Relaxed structures: Mo3Al

Hydrostatic pressure was applied to Mo3Al. The atoms and the lattice relaxed at each pressure.

Mo3Al (Pm-3n), at 3 GPa, relaxed in PBEsol (our DFT code):
{"group": "Pm-3n", "cell": {"a": 4.9}, "sites": [["Al", "2a", 0, 0, 0], ["Mo", "6c", 0, 0.5, 0.25]]}

Mo3Al (Pm-3n), at 3 GPa, relaxed in LDA (GPAW):
{"group": "Pm-3n", "cell": {"a": 4.866}, "sites": [["Al", "2a", 0, 0, 0], ["Mo", "6c", 0, 0.5, 0.25]]}

Mo3Al (Pm-3n), at 3 GPa, relaxed in r2SCAN (our DFT code):
{"group": "Pm-3n", "cell": {"a": 4.926}, "sites": [["Al", "2a", 0, 0, 0], ["Mo", "6c", 0, 0.5, 0.25]]}

Mo3Al (Pm-3n), at 6 GPa, relaxed in PBEsol (our DFT code):
{"group": "Pm-3n", "cell": {"a": 4.881}, "sites": [["Al", "2a", 0, 0, 0], ["Mo", "6c", 0, 0.5, 0.25]]}

Mo3Al (Pm-3n), at 6 GPa, relaxed in LDA (GPAW):
{"group": "Pm-3n", "cell": {"a": 4.848}, "sites": [["Al", "2a", 0, 0, 0], ["Mo", "6c", 0, 0.5, 0.25]]}

Mo3Al (Pm-3n), at 6 GPa, relaxed in r2SCAN (our DFT code):
{"group": "Pm-3n", "cell": {"a": 4.906}, "sites": [["Al", "2a", 0, 0, 0], ["Mo", "6c", 0, 0.5, 0.25]]}

Mo3Al (Pm-3n), at 12 GPa, relaxed in PBEsol (our DFT code):
{"group": "Pm-3n", "cell": {"a": 4.846}, "sites": [["Al", "2a", 0, 0, 0], ["Mo", "6c", 0, 0.5, 0.25]]}

Mo3Al (Pm-3n), at 12 GPa, relaxed in LDA (GPAW):
{"group": "Pm-3n", "cell": {"a": 4.814}, "sites": [["Al", "2a", 0, 0, 0], ["Mo", "6c", 0, 0.5, 0.25]]}

Mo3Al (Pm-3n), at 12 GPa, relaxed in r2SCAN (our DFT code):
{"group": "Pm-3n", "cell": {"a": 4.87}, "sites": [["Al", "2a", 0, 0, 0], ["Mo", "6c", 0, 0.5, 0.25]]}
